Relaxed structures: ScNbGe

One point defect at a time was put into ScNbGe: Sc vacancy; Ge-on-Sc antisite; Ge vacancy. The perfect cell has 30 atoms. Its lattice was held, and the atoms relaxed.

ScNbGe (I4/mmm), relaxed in PBEsol:
{"group": "I4/mmm", "cell": {"a": 3.853, "c": 14.809}, "sites": [["Ge", "4e", 0, 0, 0.3643], ["Nb", "4c", 0, 0.5, 0], ["Sc", "4e", 0, 0, 0.1749]]}

A neutral Sc vacancy in ScNbGe (I4/mmm), 30-atom cell, relaxed in r2SCAN:
{"group": "I4", "cell": {"a": 8.709, "c": 14.926}, "sites": [["Ge", "2a", 0, 0, 0.0313], ["Ge", "2a", 0, 0, 0.7653], ["Ge", "8c", 0.0991, 0.7008, 0.5357], ["Ge", "8c", 0.1002, 0.7021, 0.2647], ["Nb", "4b", 0, 0.5, 0.4], ["Nb", "8c", 0.0969, 0.1998, 0.3985], ["Nb", "8c", 0.1045, 0.201, 0.8997], ["Sc", "2a", 0, 0, 0.5743], ["Sc", "8c", 0.0972, 0.6988, 0.727], ["Sc", "8c", 0.0982, 0.7042, 0.0754]]}

A neutral Sc vacancy in ScNbGe (I4/mmm), 30-atom cell, relaxed in PBEsol:
{"group": "I4", "cell": {"a": 8.616, "c": 14.809}, "sites": [["Ge", "2a", 0, 0, 0.2322], ["Ge", "2a", 0, 0, 0.9653], ["Ge", "8c", 0.0989, 0.7007, 0.7358], ["Ge", "8c", 0.0993, 0.7047, 0.4641], ["Nb", "4b", 0, 0.5, 0.0997], ["Nb", "8c", 0.0976, 0.1997, 0.5991], ["Nb", "8c", 0.1035, 0.2012, 0.0998], ["Sc", "2a", 0, 0, 0.7756], ["Sc", "8c", 0.0966, 0.6989, 0.9261], ["Sc", "8c", 0.0989, 0.7032, 0.2758]]}

A neutral Ge-on-Sc antisite in ScNbGe (I4/mmm), 30-atom cell, relaxed in r2SCAN:
{"group": "I4", "cell": {"a": 8.709, "c": 14.926}, "sites": [["Ge", "2a", 0, 0, 0.0249], ["Ge", "2a", 0, 0, 0.2463], ["Ge", "2a", 0, 0, 0.7656], ["Ge", "8c", 0.0994, 0.7009, 0.5353], ["Ge", "8c", 0.1023, 0.6936, 0.2648], ["Nb", "4b", 0, 0.5, 0.3999], ["Nb", "8c", 0.0969, 0.2011, 0.3985], ["Nb", "8c", 0.1067, 0.202, 0.8992], ["Sc", "2a", 0, 0, 0.5745], ["Sc", "8c", 0.0976, 0.7016, 0.7251], ["Sc", "8c", 0.0986, 0.703, 0.0743]]}

A neutral Ge-on-Sc antisite in ScNbGe (I4/mmm), 30-atom cell, relaxed in PBEsol:
{"group": "I4", "cell": {"a": 8.616, "c": 14.809}, "sites": [["Ge", "2a", 0, 0, 0.2269], ["Ge", "2a", 0, 0, 0.4401], ["Ge", "2a", 0, 0, 0.9659], ["Ge", "8c", 0.0992, 0.7014, 0.7354], ["Ge", "8c", 0.1023, 0.6932, 0.4646], ["Nb", "4b", 0, 0.5, 0.1002], ["Nb", "8c", 0.0971, 0.201, 0.5985], ["Nb", "8c", 0.1068, 0.2013, 0.0996], ["Sc", "2a", 0, 0, 0.7755], ["Sc", "8c", 0.0986, 0.7014, 0.9245], ["Sc", "8c", 0.0987, 0.7022, 0.2752]]}

A neutral Ge vacancy in ScNbGe (I4/mmm), 30-atom cell, relaxed in r2SCAN:
{"group": "I4", "cell": {"a": 8.709, "c": 14.926}, "sites": [["Ge", "2a", 0, 0, 0.7664], ["Ge", "8c", 0.1002, 0.7009, 0.2642], ["Ge", "8c", 0.1058, 0.6998, 0.5359], ["Nb", "4b", 0, 0.5, 0.3995], ["Nb", "8c", 0.0989, 0.2009, 0.3996], ["Nb", "8c", 0.1011, 0.1999, 0.8998], ["Sc", "2a", 0, 0, 0.2276], ["Sc", "2a", 0, 0, 0.5746], ["Sc", "8c", 0.0998, 0.7005, 0.726], ["Sc", "8c", 0.1015, 0.6911, 0.0737]]}

A neutral Ge vacancy in ScNbGe (I4/mmm), 30-atom cell, relaxed in PBEsol:
{"group": "I4", "cell": {"a": 8.616, "c": 14.809}, "sites": [["Ge", "2a", 0, 0, 0.9663], ["Ge", "8c", 0.1, 0.7006, 0.4642], ["Ge", "8c", 0.1044, 0.6995, 0.736], ["Nb", "4b", 0, 0.5, 0.0997], ["Nb", "8c", 0.0998, 0.2005, 0.5997], ["Nb", "8c", 0.1004, 0.1997, 0.1], ["Sc", "2a", 0, 0, 0.426], ["Sc", "2a", 0, 0, 0.7752], ["Sc", "8c", 0.0998, 0.7007, 0.9253], ["Sc", "8c", 0.1013, 0.6939, 0.2741]]}
